Computed properties of BaSrF4 (R-3m)

The starting structure is that of SrF2 (Fm-3m), with half of the Sr replaced by Ba in one ordered arrangement.

Method
PBE: plane-wave DFT (GPAW), gave the structure
HSE06@PBE: hybrid DFT (GPAW), at the PBE geometry
PET-MAD-S 1.6: machine-learned potential, relaxed for itself

Computing times, on virtual CPUs of a shared server
Method | k-points | One run
PBE (GPAW) | 7×7×7 | 2.3 min on 2 CPUs
HSE06@PBE (GPAW) | 4×4×4 | 6 min on 2 CPUs
PET-MAD-S 1.6 | n/a | under 1 s on 1 CPU
One run is the wall time to compute the 6-atom cell from scratch, at fixed geometry with those k-points, plus any analysis of its bands, orbitals and charges, which differs between methods.

Structure
The crystal is trigonal (R-3m). Its primitive cell in fractional coordinates:
a, b, c = 4.297, 4.297, 7.426 Å; α, β, γ = 106.82°, 90°, 120°
F 0.8706 0.7411 0.6117
F 0.6201 0.2402 0.8603
F 0.3799 0.7598 0.1397
F 0.1294 0.2589 0.3883
Sr 0.5 0 0.5
Ba 0 0 0

Ba has 8 F at 2.67 to 2.72 Å; Sr has 8 F at 2.52 to 2.60 Å.

Stability
At 0 K, PBE finds no imaginary vibration at the zone centre.

Properties
Property | Method and value
Band gap (eV) | PBE gives 6.51, HSE06@PBE gives 8.58
Formation energy (eV/atom) | PBE gives −3.872, PET-MAD-S 1.6 gives −4.234
Volume per atom (Å³) | PBE gives 18.65, PET-MAD-S 1.6 gives 17.99
Bulk modulus (GPa) | PBE gives 59, PET-MAD-S 1.6 gives 66
Harmonic-mean electron mass (m_e) | PBE gives 0.501
Shear modulus (GPa) | PBE gives 26, PET-MAD-S 1.6 gives 31
Highest TO phonon at Γ (cm⁻¹) | PBE gives 288, PET-MAD-S 1.6 gives 305

In PBE the gap is indirect; the valence edge is mainly F p. GLLB-SC in the program GPAW has no result, as it didn't converge within the allowed steps.